Computed properties of Hg2Zn4S5Se (R3m)

The starting structure is that of ZnS (R3m), with 1/6 of the S replaced by Se and 1/3 of the Zn replaced by Hg in one ordered arrangement.

The geometry is from HSE06 (our DFT code, 420 eV cutoff) under symmetry constraints. Single-point runs followed with r2SCAN+D3(BJ)+SOC (our DFT code). Values from r2SCAN (our DFT code) follow a separate relaxation.

Computing times, on virtual CPUs of a shared AMD EPYC server
Method | k-points | One run
HSE06 (our DFT code) | 4×4×4 | 56 s on 4 CPUs
r2SCAN (our DFT code) | 7×7×7 | 2.4 min on 1 CPU
r2SCAN+D3(BJ)+SOC (our DFT code) | 7×7×7 | 3.9 min on 4 CPUs
TASK (VASP) | 7×7×7 | not given
CAM-B3LYP (our DFT code) | 4×4×4 | 81 s on 4 CPUs
One run is the wall time to compute the 12-atom cell from scratch, at fixed geometry with those k-points, plus any analysis of its bands, orbitals and charges, which differs between methods. Semilocal runs correct the energies, forces and stresses of HSE06 (our DFT code) and CAM-B3LYP (our DFT code) for a coarse k-mesh, and a single run's time leaves them out.

The formation energy's elemental references include the S8 molecule. The HSE06 k-mesh is coarse, which can put its gap about 0.05 eV off.

data_Hg2Zn4S5Se
_symmetry_space_group_name_H-M 'R3m'
_symmetry_Int_Tables_number 160
_cell_length_a 3.976
_cell_length_b 3.976
_cell_length_c 58.895
_cell_angle_alpha 90
_cell_angle_beta 90
_cell_angle_gamma 120
loop_
_atom_site_label
_atom_site_fract_x
_atom_site_fract_y
_atom_site_fract_z
S1 0 0 0.3981
S2 0 0 0.9605
S3 0 0 0.5753
S4 0 0 0.7922
S5 0 0 0.6794
Zn1 0 0 0.8318
Zn2 0 0 0.615
Zn3 0 0 0.7192
Zn4 0 0 0.0003
Se1 0 0 0.1796
Hg1 0 0 0.441
Hg2 0 0 0.2242

At 0 K, HSE06 finds no imaginary vibration at the zone centre.

Property | HSE06 | r2SCAN | r2SCAN+D3(BJ)+SOC
Band gap (eV) | 1.54 | 0.93 | 0.91
Formation energy (eV/atom) | −0.695 | −0.692 | n/a
Volume per atom (Å³) | 22.40 | 22.10 | n/a
Harmonic-mean electron mass (m_e) | n/a | 0.130 | 0.126

In HSE06 the gap is direct. CAM-B3LYP typically makes a semiconductor's gap 2.5 eV too wide. The hybrid CAM-B3LYP in our DFT code disagrees on the band gap, giving 4.09 eV. Local-orbital LDA in the program CP2K disagrees on the band gap, giving 0.44 eV.